Relaxed structures: GeSb2Se4

In a sheet of GeSb2Se4, every Se atom was replaced by S or Te. Each began in the structure of GeSb2Se4, and the atoms and the in-plane lattice relaxed within its symmetry.

A sheet of GeSb2S4, relaxed in rev-vdW-DF2 (VASP):
7
Lattice="3.8431 0 0 -1.9216 3.3283 0 0 0 23.0106" pbc="T T F"
S 0 0 6.457
Ge 0 2.219 7.632
S 1.922 1.109 9.857
Sb 0 0 11.365
S 0 2.219 13.205
Sb 1.922 1.109 15.052
S 0 0 16.524

A sheet of GeSb2Te4, relaxed in rev-vdW-DF2 (VASP):
7
Lattice="4.2375 0 0 -2.1188 3.6698 0 0 0 24.3783" pbc="T T F"
Te 0 0 6.641
Ge 0 2.447 8.065
Te 2.119 1.223 10.242
Sb 0 0 12.001
Te 0 2.447 14.028
Sb 2.119 1.223 16.051
Te 0 0 17.791

A sheet of GeSb2S4, held on the lattice of GeSb2Se4, relaxed in rev-vdW-DF2 (VASP):
7
Lattice="3.9911 0 0 -1.9956 3.4564 0 0 0 23.4133" pbc="T T F"
S 0 0 6.854
Ge 0 2.304 7.952
S 1.996 1.152 10.122
Sb 0 0 11.551
S 0 2.304 13.32
Sb 1.996 1.152 15.114
S 0 0 16.509
